Relaxed structures: La2Ti2O7

In La2Ti2O7, every Ti atom was replaced by Si, Zr or Hf. Each began in the structure of La2Ti2O7, and the atoms and the lattice relaxed within its symmetry.

La2Ti2O7 (P21), relaxed in r2SCAN:
{"group": "P2_1", "cell": {"a": 7.783, "b": 5.562, "c": 13.082, "beta": 98.58}, "sites": [["La", "2a", 0.1476, 0.6503, 0.5817], ["La", "2a", 0.2267, 0.2402, 0.9026], ["La", "2a", 0.2792, 0.746, 0.1147], ["La", "2a", 0.3503, 0.1944, 0.389], ["O", "2a", 0.0297, 0.5453, 0.186], ["O", "2a", 0.0333, 0.9804, 0.0176], ["O", "2a", 0.0861, 0.4434, 0.4075], ["O", "2a", 0.1033, 0.0353, 0.2263], ["O", "2a", 0.1219, 0.9239, 0.4301], ["O", "2a", 0.1739, 0.2823, 0.6953], ["O", "2a", 0.2233, 0.7004, 0.8925], ["O", "2a", 0.2733, 0.3106, 0.0932], ["O", "2a", 0.3275, 0.6705, 0.3083], ["O", "2a", 0.3833, 0.9281, 0.603], ["O", "2a", 0.4035, 0.4135, 0.5611], ["O", "2a", 0.4379, 0.0498, 0.8155], ["O", "2a", 0.4761, 0.9797, 0.0196], ["O", "2a", 0.4898, 0.5415, 0.7705], ["Ti", "2a", 0.0318, 0.2342, 0.1192], ["Ti", "2a", 0.0767, 0.704, 0.3224], ["Ti", "2a", 0.4175, 0.1994, 0.6741], ["Ti", "2a", 0.4725, 0.7356, 0.879]]}

La2Ti2O7 (P21), relaxed in PBEsol:
{"group": "P2_1", "cell": {"a": 7.739, "b": 5.514, "c": 13.016, "beta": 98.58}, "sites": [["La", "2a", 0.1471, 0.6511, 0.5795], ["La", "2a", 0.227, 0.2388, 0.9033], ["La", "2a", 0.2795, 0.7456, 0.1156], ["La", "2a", 0.3503, 0.2022, 0.3877], ["O", "2a", 0.0287, 0.5449, 0.1855], ["O", "2a", 0.0343, 0.9761, 0.0172], ["O", "2a", 0.0852, 0.445, 0.4082], ["O", "2a", 0.107, 0.0326, 0.2262], ["O", "2a", 0.1235, 0.928, 0.43], ["O", "2a", 0.1742, 0.2882, 0.696], ["O", "2a", 0.2233, 0.6958, 0.8925], ["O", "2a", 0.273, 0.3104, 0.0924], ["O", "2a", 0.3275, 0.6632, 0.3081], ["O", "2a", 0.3819, 0.9276, 0.6039], ["O", "2a", 0.4047, 0.4166, 0.5605], ["O", "2a", 0.4374, 0.0497, 0.8161], ["O", "2a", 0.475, 0.9755, 0.0192], ["O", "2a", 0.4936, 0.5392, 0.7705], ["Ti", "2a", 0.0314, 0.2331, 0.1185], ["Ti", "2a", 0.076, 0.708, 0.3217], ["Ti", "2a", 0.4178, 0.2028, 0.6743], ["Ti", "2a", 0.4727, 0.7346, 0.8797]]}

La2Ti2O7 (P21), relaxed in r2SCAN+D3(BJ):
{"group": "P2_1", "cell": {"a": 7.775, "b": 5.54, "c": 13.003, "beta": 98.62}, "sites": [["La", "2a", 0.1476, 0.6533, 0.5835], ["La", "2a", 0.2264, 0.2397, 0.9018], ["La", "2a", 0.2791, 0.7455, 0.1147], ["La", "2a", 0.3504, 0.1951, 0.3902], ["O", "2a", 0.0302, 0.5444, 0.1863], ["O", "2a", 0.0323, 0.9778, 0.0173], ["O", "2a", 0.0871, 0.4438, 0.4086], ["O", "2a", 0.1029, 0.0344, 0.227], ["O", "2a", 0.1213, 0.9255, 0.4311], ["O", "2a", 0.174, 0.2813, 0.6954], ["O", "2a", 0.2232, 0.7004, 0.8923], ["O", "2a", 0.2734, 0.308, 0.0934], ["O", "2a", 0.3275, 0.671, 0.3088], ["O", "2a", 0.3836, 0.9306, 0.6009], ["O", "2a", 0.4027, 0.4164, 0.5606], ["O", "2a", 0.4383, 0.0487, 0.815], ["O", "2a", 0.4769, 0.9772, 0.0192], ["O", "2a", 0.4888, 0.5403, 0.7699], ["Ti", "2a", 0.0317, 0.2341, 0.1192], ["Ti", "2a", 0.0779, 0.705, 0.3231], ["Ti", "2a", 0.4173, 0.2012, 0.6736], ["Ti", "2a", 0.4725, 0.7353, 0.8792]]}

La2Si2O7 (P21), relaxed in PBEsol:
{"group": "P2_1", "cell": {"a": 7.213, "b": 5.606, "c": 12.462, "beta": 98.31}, "sites": [["La", "2a", 0.1505, 0.6027, 0.5972], ["La", "2a", 0.2241, 0.2997, 0.8952], ["La", "2a", 0.2765, 0.7843, 0.1051], ["La", "2a", 0.3483, 0.1105, 0.3888], ["O", "2a", 0.0133, 0.1064, 0.0124], ["O", "2a", 0.0387, 0.5463, 0.1933], ["O", "2a", 0.0689, 0.0544, 0.2212], ["O", "2a", 0.0965, 0.3942, 0.4019], ["O", "2a", 0.1121, 0.8447, 0.4262], ["O", "2a", 0.173, 0.2102, 0.6917], ["O", "2a", 0.2227, 0.7822, 0.8911], ["O", "2a", 0.277, 0.3328, 0.1084], ["O", "2a", 0.3257, 0.6872, 0.3035], ["O", "2a", 0.3962, 0.8889, 0.6015], ["O", "2a", 0.3986, 0.3411, 0.5716], ["O", "2a", 0.4423, 0.0473, 0.8069], ["O", "2a", 0.4585, 0.5534, 0.7791], ["O", "2a", 0.493, 0.1072, 0.0125], ["Si", "2a", 0.0352, 0.271, 0.1296], ["Si", "2a", 0.0807, 0.6371, 0.3279], ["Si", "2a", 0.4164, 0.1357, 0.671], ["Si", "2a", 0.4703, 0.7715, 0.8701]]}

La2Si2O7 (P21), relaxed in r2SCAN+D3(BJ):
{"group": "P2_1", "cell": {"a": 7.231, "b": 5.627, "c": 12.438, "beta": 98.36}, "sites": [["La", "2a", 0.1511, 0.6037, 0.6029], ["La", "2a", 0.2238, 0.2944, 0.8949], ["La", "2a", 0.2764, 0.7867, 0.1053], ["La", "2a", 0.3486, 0.1065, 0.3928], ["O", "2a", 0.0078, 0.1149, 0.0135], ["O", "2a", 0.0445, 0.5464, 0.1943], ["O", "2a", 0.0617, 0.0563, 0.2218], ["O", "2a", 0.0987, 0.392, 0.4015], ["O", "2a", 0.1086, 0.8406, 0.4262], ["O", "2a", 0.1731, 0.1985, 0.6922], ["O", "2a", 0.2221, 0.7992, 0.8886], ["O", "2a", 0.2776, 0.3227, 0.1107], ["O", "2a", 0.3265, 0.6888, 0.3059], ["O", "2a", 0.3954, 0.3396, 0.5731], ["O", "2a", 0.3982, 0.8904, 0.5995], ["O", "2a", 0.4474, 0.0467, 0.8058], ["O", "2a", 0.4508, 0.556, 0.7782], ["O", "2a", 0.4989, 0.1151, 0.0136], ["Si", "2a", 0.0342, 0.2723, 0.1316], ["Si", "2a", 0.0821, 0.6331, 0.3294], ["Si", "2a", 0.4169, 0.1327, 0.6703], ["Si", "2a", 0.4684, 0.7725, 0.8683]]}

La2Zr2O7 (P21), relaxed in r2SCAN:
{"group": "P2_1", "cell": {"a": 8.066, "b": 5.748, "c": 13.823, "beta": 98.43}, "sites": [["La", "2a", 0.1426, 0.67, 0.5683], ["La", "2a", 0.2297, 0.2301, 0.9096], ["La", "2a", 0.2819, 0.7431, 0.1209], ["La", "2a", 0.3557, 0.2328, 0.3975], ["O", "2a", 0.0142, 0.5517, 0.1794], ["O", "2a", 0.0515, 0.9524, 0.0182], ["O", "2a", 0.0843, 0.4541, 0.4133], ["O", "2a", 0.1237, 0.0193, 0.2247], ["O", "2a", 0.1305, 0.9472, 0.4306], ["O", "2a", 0.1749, 0.3213, 0.6961], ["O", "2a", 0.2244, 0.654, 0.8943], ["O", "2a", 0.2715, 0.3258, 0.0855], ["O", "2a", 0.3251, 0.6247, 0.3014], ["O", "2a", 0.3766, 0.9161, 0.6107], ["O", "2a", 0.4086, 0.4271, 0.5572], ["O", "2a", 0.4284, 0.0574, 0.8224], ["O", "2a", 0.4585, 0.9539, 0.0196], ["O", "2a", 0.4884, 0.0206, 0.2281], ["Zr", "2a", 0.0297, 0.2309, 0.1163], ["Zr", "2a", 0.0762, 0.7266, 0.3178], ["Zr", "2a", 0.4153, 0.2192, 0.6777], ["Zr", "2a", 0.4721, 0.7306, 0.8806]]}

La2Zr2O7 (P21), relaxed in PBEsol:
{"group": "P2_1", "cell": {"a": 8.012, "b": 5.706, "c": 13.732, "beta": 98.44}, "sites": [["La", "2a", 0.1425, 0.6683, 0.5678], ["La", "2a", 0.2301, 0.2292, 0.9106], ["La", "2a", 0.282, 0.7431, 0.1215], ["La", "2a", 0.3555, 0.2333, 0.3972], ["O", "2a", 0.0141, 0.5541, 0.1787], ["O", "2a", 0.0527, 0.9525, 0.0183], ["O", "2a", 0.0849, 0.4528, 0.4139], ["O", "2a", 0.1266, 0.02, 0.2257], ["O", "2a", 0.1305, 0.9481, 0.4313], ["O", "2a", 0.175, 0.3241, 0.6961], ["O", "2a", 0.2243, 0.6521, 0.894], ["O", "2a", 0.2714, 0.3274, 0.0852], ["O", "2a", 0.325, 0.6213, 0.3013], ["O", "2a", 0.3768, 0.9139, 0.6107], ["O", "2a", 0.4082, 0.4283, 0.5565], ["O", "2a", 0.4286, 0.0592, 0.8228], ["O", "2a", 0.4573, 0.9542, 0.0195], ["O", "2a", 0.4862, 0.0201, 0.2288], ["Zr", "2a", 0.0298, 0.2305, 0.1165], ["Zr", "2a", 0.0761, 0.7267, 0.3179], ["Zr", "2a", 0.4154, 0.2195, 0.6774], ["Zr", "2a", 0.472, 0.7302, 0.8803]]}

La2Hf2O7 (P21), relaxed in r2SCAN:
{"group": "P2_1", "cell": {"a": 8.038, "b": 5.726, "c": 13.766, "beta": 98.4}, "sites": [["Hf", "2a", 0.0294, 0.2302, 0.1141], ["Hf", "2a", 0.0769, 0.7284, 0.3173], ["Hf", "2a", 0.4163, 0.2222, 0.6792], ["Hf", "2a", 0.4729, 0.73, 0.8836], ["La", "2a", 0.1425, 0.6766, 0.569], ["La", "2a", 0.2277, 0.2305, 0.9052], ["La", "2a", 0.2815, 0.7412, 0.1204], ["La", "2a", 0.3566, 0.2356, 0.4014], ["O", "2a", 0.0165, 0.5442, 0.1817], ["O", "2a", 0.0485, 0.9503, 0.0167], ["O", "2a", 0.0853, 0.4584, 0.4137], ["O", "2a", 0.1184, 0.013, 0.2218], ["O", "2a", 0.1283, 0.9508, 0.4295], ["O", "2a", 0.1753, 0.3143, 0.6986], ["O", "2a", 0.2245, 0.6568, 0.8953], ["O", "2a", 0.2712, 0.3191, 0.0849], ["O", "2a", 0.3255, 0.6319, 0.3021], ["O", "2a", 0.3774, 0.9253, 0.6066], ["O", "2a", 0.4078, 0.4322, 0.5595], ["O", "2a", 0.4292, 0.0507, 0.8206], ["O", "2a", 0.461, 0.9503, 0.0182], ["O", "2a", 0.4925, 0.0168, 0.2255]]}

La2Hf2O7 (P21), relaxed in PBEsol:
{"group": "P2_1", "cell": {"a": 7.991, "b": 5.69, "c": 13.691, "beta": 98.41}, "sites": [["Hf", "2a", 0.0296, 0.2297, 0.1144], ["Hf", "2a", 0.0768, 0.7287, 0.3175], ["Hf", "2a", 0.4163, 0.2224, 0.6787], ["Hf", "2a", 0.4729, 0.7295, 0.8832], ["La", "2a", 0.1423, 0.6747, 0.5683], ["La", "2a", 0.2283, 0.2293, 0.9065], ["La", "2a", 0.2817, 0.7411, 0.1211], ["La", "2a", 0.3565, 0.2365, 0.4009], ["O", "2a", 0.0161, 0.5472, 0.1807], ["O", "2a", 0.0503, 0.9498, 0.017], ["O", "2a", 0.0856, 0.457, 0.4143], ["O", "2a", 0.1221, 0.0145, 0.2231], ["O", "2a", 0.1286, 0.9516, 0.4304], ["O", "2a", 0.1753, 0.3178, 0.6986], ["O", "2a", 0.2244, 0.6541, 0.8948], ["O", "2a", 0.2711, 0.3216, 0.0844], ["O", "2a", 0.3254, 0.6274, 0.3019], ["O", "2a", 0.3773, 0.9224, 0.6068], ["O", "2a", 0.4076, 0.4332, 0.5585], ["O", "2a", 0.4292, 0.0529, 0.8211], ["O", "2a", 0.4593, 0.9505, 0.0182], ["O", "2a", 0.4897, 0.0169, 0.2263]]}

La2Hf2O7 (P21), held on the lattice of La2Ti2O7, relaxed in r2SCAN:
{"group": "P2_1", "cell": {"a": 7.782, "b": 5.564, "c": 13.081, "beta": 98.58}, "sites": [["Hf", "2a", 0.032, 0.2329, 0.12], ["Hf", "2a", 0.0786, 0.7195, 0.3224], ["Hf", "2a", 0.4165, 0.2167, 0.6729], ["Hf", "2a", 0.472, 0.7343, 0.8775], ["La", "2a", 0.1438, 0.6652, 0.5776], ["La", "2a", 0.2284, 0.2368, 0.9052], ["La", "2a", 0.2809, 0.7446, 0.1184], ["La", "2a", 0.3519, 0.2131, 0.3942], ["O", "2a", 0.0187, 0.5581, 0.18], ["O", "2a", 0.0426, 0.9521, 0.0186], ["O", "2a", 0.0845, 0.4415, 0.4151], ["O", "2a", 0.1295, 0.9439, 0.4378], ["O", "2a", 0.1304, 0.0292, 0.235], ["O", "2a", 0.1769, 0.3173, 0.7037], ["O", "2a", 0.2234, 0.6686, 0.8911], ["O", "2a", 0.2721, 0.3219, 0.0878], ["O", "2a", 0.3251, 0.6217, 0.302], ["O", "2a", 0.3771, 0.9143, 0.6034], ["O", "2a", 0.4058, 0.4318, 0.5521], ["O", "2a", 0.4315, 0.0624, 0.82], ["O", "2a", 0.4667, 0.9554, 0.0186], ["O", "2a", 0.4872, 0.0274, 0.2366]]}

La2Hf2O7 (P21), held on the lattice of La2Ti2O7, relaxed in PBEsol:
{"group": "P2_1", "cell": {"a": 7.738, "b": 5.514, "c": 13.016, "beta": 98.58}, "sites": [["Hf", "2a", 0.0323, 0.232, 0.1206], ["Hf", "2a", 0.0783, 0.7189, 0.3222], ["Hf", "2a", 0.4166, 0.2165, 0.6729], ["Hf", "2a", 0.4719, 0.7336, 0.8768], ["La", "2a", 0.1438, 0.6639, 0.5768], ["La", "2a", 0.2289, 0.2359, 0.9066], ["La", "2a", 0.281, 0.7448, 0.1186], ["La", "2a", 0.3519, 0.2124, 0.3949], ["O", "2a", 0.0189, 0.5617, 0.1786], ["O", "2a", 0.0431, 0.9512, 0.0189], ["O", "2a", 0.085, 0.4398, 0.4159], ["O", "2a", 0.1286, 0.9446, 0.4382], ["O", "2a", 0.1343, 0.0302, 0.2364], ["O", "2a", 0.1774, 0.3202, 0.7051], ["O", "2a", 0.2234, 0.6674, 0.8913], ["O", "2a", 0.272, 0.3233, 0.0874], ["O", "2a", 0.3248, 0.6163, 0.3015], ["O", "2a", 0.3771, 0.9138, 0.6013], ["O", "2a", 0.405, 0.4339, 0.5517], ["O", "2a", 0.4318, 0.0651, 0.8206], ["O", "2a", 0.4663, 0.955, 0.0186], ["O", "2a", 0.4841, 0.0283, 0.2379]]}
